Relaxed structures: Ge2Si

In Ge2Si, one Ge atom in 16 (site 3 of 4) was replaced by B, Sn or Sb. All runs used one cell of 24 atoms, in which the atoms and the lattice relaxed.

Ge2Si (P-1), relaxed in PBE (GPAW):
{"group": "P-1", "cell": {"a": 4.004, "b": 6.935, "c": 10.572, "alpha": 70.91, "beta": 79.09, "gamma": 89.99}, "sites": [["Ge", "2i", 0.0198, 0.8481, 0.9603], ["Ge", "2i", 0.147, 0.9757, 0.7062], ["Ge", "2i", 0.311, 0.8095, 0.3777], ["Ge", "2i", 0.3549, 0.5163, 0.29], ["Si", "2i", 0.1873, 0.6864, 0.6254], ["Si", "2i", 0.4793, 0.6409, 0.0412]]}

Ge2Si (P-1), relaxed in AM05 (VASP):
{"group": "P-1", "cell": {"a": 3.968, "b": 6.872, "c": 10.475, "alpha": 70.9, "beta": 79.09, "gamma": 89.99}, "sites": [["Ge", "2i", 0.0198, 0.8483, 0.9603], ["Ge", "2i", 0.147, 0.9758, 0.7063], ["Ge", "2i", 0.311, 0.8095, 0.3777], ["Ge", "2i", 0.3548, 0.5164, 0.29], ["Si", "2i", 0.1874, 0.6864, 0.6254], ["Si", "2i", 0.4793, 0.6412, 0.0412]]}

Ge2Si (P-1), relaxed in optB88-vdW (CP2K):
{"group": "P-1", "cell": {"a": 4.013, "b": 6.952, "c": 10.6, "alpha": 70.92, "beta": 79.09, "gamma": 89.99}, "sites": [["Ge", "2i", 0.0197, 0.8475, 0.9604], ["Ge", "2i", 0.1472, 0.9753, 0.7059], ["Ge", "2i", 0.3108, 0.8093, 0.378], ["Ge", "2i", 0.3549, 0.5158, 0.2898], ["Si", "2i", 0.1874, 0.6864, 0.6254], ["Si", "2i", 0.4793, 0.6403, 0.0412]]}

B substituting for Ge (site 3 of 4) in Ge2Si (P-1), 1 in 16, relaxed in PBE (GPAW):
24
Lattice="-2.2639 -3.9538 6.4171 2.2591 -3.9529 -6.4183 10.2549 1.9829 0.0274" pbc="T T T"
Ge 2.257 -3.944 -5.161
Si 7.982 -1.944 -4.38
Ge 4.569 -3.95 -4.296
Si 1.082 -1.991 -2.068
Si 1.175 -5.91 -2.023
Si 4.84 -3.946 -1.878
Ge 7.824 -2.189 -1.937
Ge 3.469 -5.873 -1.252
Ge 3.411 -2.031 -1.276
B 6.781 -3.947 -1.195
Ge 10.199 -1.994 -1.223
Ge 6.838 0 -1.213
Ge 6.822 -3.951 1.001
Ge 3.474 -5.943 1.217
Ge -0.031 -3.961 1.225
Ge 3.467 -1.96 1.203
Ge 6.827 0.005 1.264
Ge 2.286 -3.952 2.044
Si 9.044 -3.949 2.008
Si 5.717 -2.001 2.033
Si 9.108 0.007 2.064
Si 2.294 -3.959 4.457
Ge 5.581 -1.758 4.487
Ge 7.984 -1.944 5.214

B substituting for Ge (site 3 of 4) in Ge2Si (P-1), 1 in 16, relaxed in AM05 (VASP):
24
Lattice="-2.2429 -3.9172 6.3575 2.2376 -3.9155 -6.3583 10.1626 1.9651 0.0285" pbc="T T T"
Ge 2.236 -3.906 -5.113
Ge 4.526 -3.913 -4.256
Si 7.911 -1.923 -4.337
Si 1.163 -5.855 -2.001
Si 1.071 -1.972 -2.046
Si 4.796 -3.908 -1.86
Ge 7.752 -2.166 -1.918
Ge 3.378 -2.014 -1.265
Ge 3.437 -5.816 -1.241
B 6.725 -3.91 -1.181
Ge 10.104 -1.974 -1.21
Ge 6.778 0.001 -1.201
Ge 6.759 -3.913 0.991
Ge 3.443 -5.887 1.205
Ge -0.029 -3.925 1.214
Ge 3.436 -1.941 1.191
Ge 6.765 0.005 1.253
Ge 2.266 -3.915 2.025
Si 8.96 -3.911 1.99
Si 5.667 -1.984 2.017
Si 9.025 0.008 2.045
Si 2.274 -3.923 4.417
Ge 5.532 -1.743 4.447
Ge 7.911 -1.925 5.168

B substituting for Ge (site 3 of 4) in Ge2Si (P-1), 1 in 16, relaxed in optB88-vdW (CP2K):
24
Lattice="-2.2731 -3.9647 6.4406 2.2686 -3.9605 -6.4396 10.2803 1.9871 0.0211" pbc="T T T"
Ge 2.263 -3.953 -5.176
Si 8.002 -1.951 -4.401
Ge 4.586 -3.958 -4.309
Si 1.085 -1.996 -2.08
Si 1.182 -5.923 -2.033
Ge 7.846 -2.194 -1.953
Si 4.849 -3.956 -1.887
Ge 3.48 -5.89 -1.257
Ge 3.421 -2.032 -1.283
B 6.788 -3.955 -1.204
Ge 10.23 -2 -1.234
Ge 6.852 0 -1.22
Ge 6.839 -3.961 1.01
Ge 3.484 -5.957 1.22
Ge -0.033 -3.971 1.233
Ge 3.477 -1.965 1.206
Ge 6.845 0.004 1.268
Si 9.067 -3.959 2.014
Si 5.729 -2.003 2.035
Ge 2.292 -3.962 2.056
Si 9.129 0.007 2.071
Si 2.298 -3.97 4.47
Ge 5.592 -1.765 4.493
Ge 8.007 -1.948 5.226

Sn substituting for Ge (site 3 of 4) in Ge2Si (P-1), 1 in 16, relaxed in PBE (GPAW):
24
Lattice="-2.331 -4.0297 6.5795 2.3301 -4.0289 -6.5793 10.4592 2.0158 -0.0102" pbc="T T T"
Ge 2.285 -4.03 -5.34
Ge 4.639 -4.029 -4.518
Si 8.152 -2.01 -4.53
Si 1.15 -6.055 -2.095
Si 4.52 -4.032 -2.099
Si 1.201 -2.001 -2.076
Ge 8.186 -1.941 -2.125
Ge 3.45 -6.062 -1.278
Ge 3.481 -1.996 -1.267
Ge 10.521 -1.997 -1.269
Sn 6.936 -4.028 -1.235
Ge 6.949 0 -1.242
Ge 3.516 -6.04 1.232
Ge 3.52 -2.017 1.235
Ge -0.032 -4.028 1.261
Ge 6.979 0 1.267
Ge 6.99 -4.028 1.367
Si 5.819 -2.018 2.047
Ge 2.329 -4.028 2.09
Si 9.308 -4.029 2.108
Si 9.288 0.001 2.081
Ge 5.837 -2.088 4.446
Si 2.32 -4.027 4.521
Ge 8.156 -2.029 5.297

Sn substituting for Ge (site 3 of 4) in Ge2Si (P-1), 1 in 16, relaxed in AM05 (VASP):
24
Lattice="-2.309 -3.9929 6.5191 2.308 -3.9919 -6.5189 10.3618 1.9976 -0.0095" pbc="T T T"
Ge 2.264 -3.993 -5.294
Ge 4.595 -3.992 -4.479
Si 8.076 -1.992 -4.488
Si 1.138 -6 -2.074
Si 4.472 -3.995 -2.081
Si 1.19 -1.982 -2.055
Ge 8.112 -1.921 -2.104
Ge 3.417 -6.008 -1.264
Ge 3.449 -1.977 -1.253
Ge 10.424 -1.978 -1.256
Sn 6.872 -3.991 -1.222
Ge 6.884 0 -1.229
Ge 3.482 -5.985 1.221
Ge -0.031 -3.991 1.248
Ge 3.487 -1.999 1.225
Ge 6.914 0 1.255
Ge 6.925 -3.991 1.358
Si 5.765 -1.999 2.028
Ge 2.307 -3.991 2.07
Si 9.224 -3.992 2.087
Si 9.202 0.002 2.06
Ge 5.782 -2.07 4.406
Si 2.299 -3.99 4.48
Ge 8.079 -2.01 5.249

Sn substituting for Ge (site 3 of 4) in Ge2Si (P-1), 1 in 16, relaxed in optB88-vdW (CP2K):
24
Lattice="-2.3381 -4.0406 6.5987 2.3374 -4.0399 -6.5985 10.491 2.021 -0.0103" pbc="T T T"
Ge 2.29 -4.041 -5.351
Ge 4.653 -4.04 -4.526
Si 8.178 -2.014 -4.542
Si 1.155 -6.072 -2.105
Si 4.537 -4.043 -2.105
Si 1.207 -2.006 -2.085
Ge 8.208 -1.948 -2.135
Ge 3.46 -6.078 -1.287
Ge 3.49 -2.003 -1.277
Ge 10.555 -2.002 -1.278
Sn 6.959 -4.04 -1.239
Ge 6.969 0 -1.248
Ge 3.529 -6.057 1.237
Ge 3.533 -2.023 1.239
Ge -0.035 -4.039 1.269
Ge 7 0 1.276
Ge 7.011 -4.039 1.373
Ge 2.338 -4.039 2.101
Si 9.333 -4.04 2.119
Si 5.837 -2.025 2.054
Si 9.313 0.001 2.091
Si 2.327 -4.038 4.534
Ge 5.853 -2.093 4.455
Ge 8.183 -2.036 5.308

Sb substituting for Ge (site 3 of 4) in Ge2Si (P-1), 1 in 16, relaxed in PBE (GPAW):
24
Lattice="-2.3426 -4.0671 6.5989 2.3372 -4.062 -6.5977 10.4723 2.0393 -0.021" pbc="T T T"
Ge 2.282 -4.066 -5.336
Si 8.141 -2.044 -4.582
Ge 4.656 -4.059 -4.534
Ge 8.22 -1.893 -2.166
Si 1.156 -6.101 -2.113
Si 4.509 -4.066 -2.112
Si 1.189 -2.024 -2.098
Ge 3.461 -6.117 -1.277
Sb 6.968 -4.062 -1.259
Ge 3.486 -2.008 -1.273
Ge 10.555 -2.014 -1.276
Ge 6.923 0.008 -1.236
Ge 3.49 -6.089 1.237
Ge 3.499 -2.037 1.24
Ge -0.044 -4.061 1.27
Ge 6.992 0.002 1.279
Ge 6.984 -4.061 1.424
Si 5.805 -2.011 2.02
Ge 2.322 -4.063 2.096
Si 9.333 -4.054 2.102
Si 9.303 0.002 2.083
Ge 5.877 -2.163 4.431
Si 2.295 -4.063 4.524
Ge 8.203 -2.034 5.317

Sb substituting for Ge (site 3 of 4) in Ge2Si (P-1), 1 in 16, relaxed in AM05 (VASP):
24
Lattice="-2.3041 -4.0044 6.5326 2.2933 -4.0202 -6.5462 10.3213 2.0201 -0.0057" pbc="T T T"
Ge 2.239 -4.02 -5.3
Ge 4.58 -4.009 -4.496
Si 8.014 -2.02 -4.531
Si 1.13 -6.027 -2.106
Si 4.437 -4.015 -2.102
Si 1.169 -2.003 -2.083
Ge 8.097 -1.865 -2.144
Ge 3.403 -6.039 -1.273
Ge 3.434 -1.985 -1.26
Ge 10.399 -1.986 -1.254
Sb 6.866 -4.015 -1.238
Ge 6.819 0.009 -1.214
Ge 3.434 -6.002 1.212
Ge -0.044 -4.004 1.249
Ge 3.446 -2.003 1.224
Ge 6.893 0.013 1.271
Ge 6.881 -4 1.419
Si 5.722 -1.975 2.007
Ge 2.288 -4.004 2.076
Si 9.199 -3.99 2.091
Si 9.171 0.012 2.078
Ge 5.798 -2.13 4.388
Si 2.261 -4.001 4.477
Ge 8.087 -1.996 5.279

Sb substituting for Ge (site 3 of 4) in Ge2Si (P-1), 1 in 16, relaxed in optB88-vdW (CP2K):
24
Lattice="-2.3553 -4.0826 6.6267 2.3542 -4.0813 -6.6263 10.5173 2.0424 -0.0281" pbc="T T T"
Ge 2.295 -4.086 -5.355
Ge 4.685 -4.08 -4.557
Si 8.181 -2.057 -4.6
Ge 8.257 -1.906 -2.183
Si 1.169 -6.127 -2.126
Si 4.528 -4.084 -2.131
Si 1.203 -2.035 -2.109
Ge 3.482 -6.144 -1.294
Sb 6.998 -4.083 -1.271
Ge 3.507 -2.018 -1.287
Ge 10.608 -2.031 -1.291
Ge 6.952 0.002 -1.245
Ge 3.512 -6.113 1.238
Ge 3.516 -2.049 1.241
Ge -0.048 -4.078 1.283
Ge 7.022 0 1.288
Ge 7.012 -4.081 1.429
Si 5.827 -2.023 2.025
Ge 2.337 -4.081 2.106
Si 9.37 -4.08 2.11
Si 9.342 0 2.091
Ge 5.897 -2.175 4.44
Si 2.305 -4.079 4.537
Ge 8.239 -2.048 5.329
